Computed properties of LaInF4 (C2/c)

LaInF4 was modelled from ScInF4 (C2/c) by replacing Sc by Lu, then replacing Lu by La.

How was it computed?
Structure relaxed by r2SCAN in a DFT program. Relaxed separately: the hybrid HSE06 and PBEsol.

Computing times, on virtual CPUs of a shared Intel Xeon server
Method | k-points | One run
r2SCAN | 6×6×5 | 2.2 min on 1 CPU
PBEsol | 6×6×5 | 2 min on 1 CPU
HSE06 | 3×3×3 | 79 s on 2 CPUs
HSE03+SOC | 3×3×3 | 3 min on 6 CPUs
One run is the wall time to compute the 12-atom cell from scratch, at fixed geometry with those k-points, plus any analysis of its bands, orbitals and charges, which differs between methods. Semilocal runs correct the energies, forces and stresses of HSE06 and HSE03+SOC for a coarse k-mesh, and a single run's time leaves them out.

The HSE06 k-mesh is coarse, which can put its gap about 0.05 eV off.

What does the calculation predict?
Property | r2SCAN | HSE06 | PBEsol
Band gap (eV) | 3.17 | 4.00 | 2.92
Formation energy (eV/atom) | −3.461 | −3.374 | −3.193
Volume per atom (Å³) | 20.76 | 23.00 | 20.93
Bulk modulus (GPa) | n/a | n/a | 9
Harmonic-mean electron mass (m_e) | 0.602 | n/a | 0.596

In r2SCAN the valence edge is mainly In s; the conduction edge is mainly In p. The machine-learned potential PET-MAD-S 1.6 has no result, as it relaxes the crystal to another structure.

What is known of its stability?
At 0 K, r2SCAN finds it unstable, with imaginary vibration at the zone centre (down to 30i cm⁻¹), though HSE06 finds no imaginary vibration at the zone centre.

Where are the atoms?
The crystal is monoclinic (C2/c). Its primitive cell in POSCAR format:
LaInF4
1.0
6.9796 -2.9734 -0.3302
6.9796 2.9734 -0.3302
-1.8385 0 6.0879
F La In
8 2 2
Direct
0.0258 0.1679 0.471
0.9742 0.8321 0.529
0.8321 0.9742 0.029
0.1679 0.0258 0.971
0.7744 0.6301 0.152
0.2256 0.3699 0.848
0.3699 0.2256 0.348
0.6301 0.7744 0.652
0 0.5 0.5
0.5 0 0
0.7824 0.2176 0.75
0.2176 0.7824 0.25